Computed properties of Hf5S3Se7 (P3m1)

This crystal was built from Sn5S3Se7 (P3m1; itself made from SnSe2 by substitution) by replacing Sn by Hf.

Method
Quantum ESPRESSO relaxed the cell in rev-vdW-DF2, with GBRV 1.5 ultrasoft PBE pseudopotentials, cutoffs of 60 Ry for the orbitals and 480 Ry for the density, and Gaussian smearing of 0.1 eV. That geometry also served for the hybrid HSE06 (VASP). A copy was also relaxed with r2SCAN+rVV10 (VASP).

Computing times, on virtual CPUs of a shared Intel Xeon server
Method | k-points | One run
rev-vdW-DF2 (Quantum ESPRESSO) | 9×9×1 | 5.6 min on 8 CPUs
r2SCAN+rVV10 (VASP) | 9×9×1 | not given
HSE06 (VASP) | 5×5×1 | not given
One run is the wall time to compute the 15-atom cell from scratch, at fixed geometry with those k-points, plus any analysis of its bands, orbitals and charges, which differs between methods.

The formation energy's elemental references include the S8 molecule.

Structure
The crystal is trigonal (P3m1). Its primitive cell in POSCAR format:
Hf5S3Se7
1.0
-1.8499 3.2041 0
-1.8499 -3.2041 0
0 0 30.5275
S Se Hf
3 7 5
Direct
0.3333 0.6667 0.2521
0.6667 0.3333 0.5469
0.3333 0.6667 0.4494
0.6667 0.3333 0.1537
0.3333 0.6667 0.054
0.6667 0.3333 0.351
0.6667 0.3333 0.7454
0.3333 0.6667 0.6454
0.6667 0.3333 0.9496
0.3333 0.6667 0.8499
0 0 0.0018
0 0 0.2067
0 0 0.404
0 0 0.5924
0 0 0.7977

Properties
Property | Method and value
Band gap (eV) | rev-vdW-DF2 gives 0.28, HSE06 gives 0.98, r2SCAN+rVV10 gives 0.71
Formation energy (eV/atom) | rev-vdW-DF2 gives −1.462, r2SCAN+rVV10 gives −1.652
Volume per atom (Å³) | rev-vdW-DF2 gives 24.13, r2SCAN+rVV10 gives 24.29
Harmonic-mean electron mass (m_e) | r2SCAN+rVV10 gives 0.526

LDA in the program VASP disagrees on the band gap, giving 0.00 eV. Local-orbital optB88-vdW in the program CP2K has no result, as its relaxation didn't settle in 14 steps.